TiNbCo16 (C2/m)

This crystal was derived from TiCo8 (I4/mmm) by replacing 50% of the Ti by Nb in an ordered pattern.

Method
r2SCAN: meta-GGA DFT (VASP), gave the structure
PBEsol: plane-wave DFT (VASP), relaxed for itself
MACE-MPA-0: machine-learned potential, relaxed for itself

Computing times, on virtual CPUs of a shared Intel Xeon server
Method | k-points | One run
r2SCAN (VASP) | 6×6×5 | not given
PBEsol (VASP) | 6×6×5 | not given
mBEEF (VASP) | 6×6×5 | not given
MACE-MPA-0 | n/a | under 1 s on 1 CPU
PBEsol+DMFT (w2dynamics) | 6×6×6 | 29 min on 16 CPUs
One run is the wall time to compute the 18-atom cell from scratch, at fixed geometry with those k-points, plus any analysis of its bands, orbitals and charges, which differs between methods. DMFT's k-points and times are for primitive cells, which can have fewer atoms, and one run covers its bands and all the iterations of its loop.

r2SCAN tends to overstate a metal's moments. The density of states is a broadened average over interpolated bands, and can be 20% or more from the value at the Fermi level itself. The spins were started parallel, and another order may lie lower.

Structure
{"space_group": "C2/m (No. 12)", "abc_angstrom": [8.37, 7.577, 7.13], "angles": [90, 115.21, 90], "sites": [["Nb", "2a", 0, 0, 0], ["Ti", "2c", 0, 0, 0.5], ["Co", "8j", 0.3259, 0.3259, 0.1652], ["Co", "8j", 0.1728, 0.173, 0.3387], ["Co", "4g", 0, 0.3414, 0], ["Co", "4h", 0, 0.3406, 0.5], ["Co", "4i", 0.3419, 0, 0.1714], ["Co", "4i", 0.6599, 0, 0.3304]]}

Properties
Property | Method and value
Formation energy (eV/atom) | PBEsol gives −0.055, MACE-MPA-0 gives −0.036
Spin moment per atom (μB) | PBEsol gives 1.12
Volume per atom (Å³) | PBEsol gives 10.86, MACE-MPA-0 gives 11.49
Bulk modulus (GPa) | MACE-MPA-0 gives 189
Density of states within 0.4 eV of E_F (states/eV per atom) | PBEsol gives 1.18

Dynamical mean-field theory (PBEsol+DMFT in w2dynamics; U = 7.3 eV and J = 0.88 eV on Co d; U = 3 eV and J = 0.48 eV on Nb d; U = 3.7 eV and J = 0.57 eV on Ti d) describes the paramagnet at 600 K. Such results depend on U and J. The paramagnet is a Fermi liquid. It has a mass enhancement of 2.0 and no large unscreened d moment.

Stability
At 0 K, MACE-MPA-0 finds no imaginary vibration in a supercell of 72 atoms.